Relaxed structures: Ru2CuZn9

One point defect at a time was put into Ru2CuZn9: Zn-on-Cu antisite; Ru vacancy. The perfect cell has 48 atoms. Its lattice was held, and the atoms relaxed.

A neutral Zn-on-Cu antisite in Ru2CuZn9 (P4/mmm), 48-atom cell, relaxed in r2SCAN:
{"group": "I4/mmm", "cell": {"a": 7.474, "c": 22.931}, "sites": [["Cu", "2b", 0, 0, 0.5], ["Cu", "4c", 0, 0.5, 0], ["Ru", "4e", 0, 0, 0.1702], ["Ru", "4e", 0, 0, 0.3307], ["Ru", "8g", 0, 0.5, 0.1705], ["Zn", "2a", 0, 0, 0], ["Zn", "8h", 0.248, 0.248, 0.5], ["Zn", "16m", 0.2499, 0.2499, 0.3349], ["Zn", "16n", 0, 0.2495, 0.2502], ["Zn", "16n", 0, 0.2503, 0.4166], ["Zn", "16n", 0, 0.2522, 0.0844]]}

A neutral Zn-on-Cu antisite in Ru2CuZn9 (P4/mmm), 48-atom cell, relaxed in PBEsol:
{"group": "I4/mmm", "cell": {"a": 7.44, "c": 22.842}, "sites": [["Cu", "2b", 0, 0, 0.5], ["Cu", "4c", 0, 0.5, 0], ["Ru", "4e", 0, 0, 0.1698], ["Ru", "4e", 0, 0, 0.331], ["Ru", "8g", 0, 0.5, 0.1702], ["Zn", "2a", 0, 0, 0], ["Zn", "8h", 0.2479, 0.2479, 0.5], ["Zn", "16m", 0.2499, 0.2499, 0.3347], ["Zn", "16n", 0, 0.2494, 0.2502], ["Zn", "16n", 0, 0.2503, 0.4167], ["Zn", "16n", 0, 0.2522, 0.0843]]}

A neutral Ru vacancy in Ru2CuZn9 (P4/mmm), 48-atom cell, relaxed in r2SCAN:
{"group": "I4mm", "cell": {"a": 7.474, "c": 22.931}, "sites": [["Cu", "2a", 0, 0, 0.0055], ["Cu", "2a", 0, 0, 0.5016], ["Cu", "4b", 0, 0.5, 0.497], ["Ru", "2a", 0, 0, 0.3283], ["Ru", "2a", 0, 0, 0.67], ["Ru", "2a", 0, 0, 0.8294], ["Ru", "4b", 0, 0.5, 0.1705], ["Ru", "4b", 0, 0.5, 0.3323], ["Zn", "8c", 0.2475, 0.2475, 0.1646], ["Zn", "8c", 0.2498, 0.2498, 0.8348], ["Zn", "8c", 0.25, 0.25, 0.0001], ["Zn", "8d", 0, 0.2475, 0.9175], ["Zn", "8d", 0, 0.2478, 0.2491], ["Zn", "8d", 0, 0.2483, 0.4162], ["Zn", "8d", 0, 0.2499, 0.5839], ["Zn", "8d", 0, 0.2513, 0.7501], ["Zn", "8d", 0, 0.2554, 0.0827]]}

A neutral Ru vacancy in Ru2CuZn9 (P4/mmm), 48-atom cell, relaxed in PBEsol:
{"group": "I4mm", "cell": {"a": 7.44, "c": 22.842}, "sites": [["Cu", "2a", 0, 0, 0.005], ["Cu", "2a", 0, 0, 0.5017], ["Cu", "4b", 0, 0.5, 0.4971], ["Ru", "2a", 0, 0, 0.3288], ["Ru", "2a", 0, 0, 0.6697], ["Ru", "2a", 0, 0, 0.8297], ["Ru", "4b", 0, 0.5, 0.1701], ["Ru", "4b", 0, 0.5, 0.3324], ["Zn", "8c", 0.2469, 0.2469, 0.1647], ["Zn", "8c", 0.2499, 0.2499, 0.8346], ["Zn", "8c", 0.25, 0.25, 0.5001], ["Zn", "8d", 0, 0.2476, 0.249], ["Zn", "8d", 0, 0.2477, 0.9175], ["Zn", "8d", 0, 0.2483, 0.4163], ["Zn", "8d", 0, 0.25, 0.5839], ["Zn", "8d", 0, 0.2513, 0.7501], ["Zn", "8d", 0, 0.2547, 0.0827]]}
